Computed properties of WRu2Cu (Pmmm)

This crystal was modelled from WRh2Cu (Pmmm) by replacing Rh by Ru.

How was it computed?
The geometry is from r2SCAN (our DFT code, 500 eV cutoff) under symmetry constraints. Values from the hybrid HSE06 (our DFT code) follow a separate relaxation.

Computing times, on virtual CPUs of a shared AMD EPYC server
Method | k-points | One run
r2SCAN (our DFT code) | 14×11×7 | 41 s on 1 CPU
r2SCAN+D3(BJ)-ATM (our DFT code) | 14×11×7 | 19 s on 1 CPU
HSE06 (our DFT code) | 11×9×6 | 31 s on 4 CPUs
PBEsol+DMFT (w2dynamics) | 16×16×8 | not given
One run is the wall time to compute the 4-atom cell from scratch, at fixed geometry with those k-points, plus any analysis of its bands, orbitals and charges, which differs between methods. DMFT's k-points and times are for primitive cells, which can have fewer atoms, and one run covers its bands and all the iterations of its loop.

The cell's proportions changed by 31% as it relaxed. To within 0.02 Å, the relaxed crystal has the higher symmetry P4/mmm. In a test of crystals so near a higher symmetry, about one in twenty had stopped over 1 meV per atom short of its minimum. The plasma energy is the unscreened one, from the bands' slopes on the Fermi surface, which was sampled on a fine grid of its own, and not on the k-mesh. It is not the plasmon's energy, which is shifted by transitions between bands. Among metals that have been measured, Drude fits to optical data mostly come within 10% of such values for simple and noble metals. They are up to about 40% lower for transition metals and their compounds, and lower still for strongly correlated ones. The mean over directions is a root mean square. Spin-orbit coupling can matter with W: in tests on metals with 5d elements, it lowered the plasma energy by 5% typically and 17% at most. The resistivity is only the part that phonons cause in a perfect, ordered crystal, by the Boltzmann equation with harmonic phonons and no thermal expansion. In tests, half of 74 compounds measured 1.1 to 2 times r2SCAN's value, or 1.2 to 2.1 times PBEsol's, in part from their defects. A quarter measured more, carbides often several times as much, and a few about a third less than was computed. Spin-orbit coupling is left out, and can matter with W: in tests with Ta, W, Re, Ir and Pt, leaving it out put the resistivity 4 to 36% low. The mean over directions is the inverse of the mean conductivity, and is near a polycrystal's value. HSE06 tends to make a metal's bands too wide and its moments too large, so a GGA is often nearer to measurement.

Where are the atoms?
{"space_group": "Pmmm (No. 47)", "abc_angstrom": [3.109, 3.111, 5.674], "angles": [90, 90, 90], "sites": [["Cu", "1c", 0, 0, 0.5], ["Ru", "2t", 0.5, 0.5, 0.2591], ["W", "1a", 0, 0, 0]]}

What is known of its stability?
At 0 K, r2SCAN finds no imaginary vibration in a supercell of 160 atoms, though SOGGA11 in the program VASP finds it unstable, with imaginary vibration at the zone centre (down to 36i cm⁻¹). In r2SCAN it is unstable against its elements.

What does the calculation predict?
Formation energy (eV/atom): r2SCAN gives 0.073, HSE06 gives 0.040
Volume per atom (Å³): r2SCAN gives 13.72, HSE06 gives 13.63
Resistivity from phonons at 300 K (mean over directions), in μΩ cm: r2SCAN gives 17.0
Drude plasma energy (mean over directions), in eV: r2SCAN gives 4.19

It has no band gap in r2SCAN, and the states at the Fermi level are mainly Ru d. It has none in HSE06 either. Dynamical mean-field theory (PBEsol+DMFT in w2dynamics; U = 4.7 eV and J = 0.62 eV on Ru d) describes the paramagnet at 600 K. Such results depend on U and J. The paramagnet is a Fermi liquid. It has a mass enhancement of 1.1 and no large unscreened d moment.